Computed properties of RhPt2Ga2 (P-3m1)

The starting structure is a calculated one from the Alexandria database (agm005854248).

We optimised the atoms and lattice with plane-wave r2SCAN in our DFT code, keeping the symmetry. We then ran the hybrid HSE12 (our DFT code) on the result. For comparison we relaxed it with PBEsol (our DFT code) and the machine-learned potential PET-OMat-S.

Computing times, on virtual CPUs of a shared AMD EPYC server
Method | k-points | One run
r2SCAN (our DFT code) | 10×10×7 | 37 s on 1 CPU
r2SCAN (VASP) | 10×10×7 | not given
PBEsol (our DFT code) | 10×10×7 | 23 s on 1 CPU
mTASK (VASP) | 10×10×7 | not given
r2SCAN+SOC (our DFT code) | 10×10×7 | 60 s on 1 CPU
HSE06 (our DFT code) | 10×10×7 | 33 s on 6 CPUs
HSE12 (our DFT code) | 10×10×7 | 35 s on 6 CPUs
PET-OMat-S | n/a | under 1 s on 1 CPU
PBEsol+DMFT (w2dynamics) | 10×10×6 | not given
One run is the wall time to compute the 5-atom cell from scratch, at fixed geometry with those k-points, plus any analysis of its bands, orbitals and charges, which differs between methods. DMFT's k-points and times are for primitive cells, which can have fewer atoms, and one run covers its bands and all the iterations of its loop.

HSE12 tends to make a metal's bands too wide and its moments too large, so a GGA is often nearer to measurement. HSE12 is a refit of the screened hybrid HSE06, with more exact exchange. The density of states is a broadened average over interpolated bands, and can be 20% or more from the value at the Fermi level itself.

The crystal is trigonal (P-3m1). Its primitive cell in extended XYZ format, in Å:
5
Lattice="4.1382 0 0 -2.0691 3.5837 0 0 0 5.2003" pbc="T T T"
Ga 0 2.389 4.24
Ga 2.069 1.195 0.96
Rh 0 0 0
Pt 0 2.389 1.72
Pt 2.069 1.195 3.481

Property | r2SCAN | PBEsol | PET-OMat-S | HSE12
Formation energy (eV/atom) | −0.604 | −0.541 | −0.534 | n/a
Volume per atom (Å³) | 15.42 | 15.24 | 15.94 | n/a
Bulk modulus (GPa) | n/a | 191 | 164 | n/a
Density of states at E_F (states/eV per atom) | 0.21 | 0.22 | n/a | 0.14
Shear modulus (GPa) | n/a | 67 | 54 | n/a
Debye temperature from elasticity (K) | n/a | 297 | 269 | n/a
Highest phonon at Γ (cm⁻¹) | n/a | 233 | 219 | n/a

It has no band gap in r2SCAN, and the states at the Fermi level are mainly Rh d and Pt d. It has none in HSE06 or HSE12 either. Dynamical mean-field theory (PBEsol+DMFT in w2dynamics; U = 4.5 eV and J = 0.67 eV on Rh d) describes the paramagnet at 600 K. Such results depend on U and J. The paramagnet is a Fermi liquid. It has a mass enhancement of 1.0 and no large unscreened d moment.

At 0 K, PBEsol finds no imaginary vibration at the zone centre.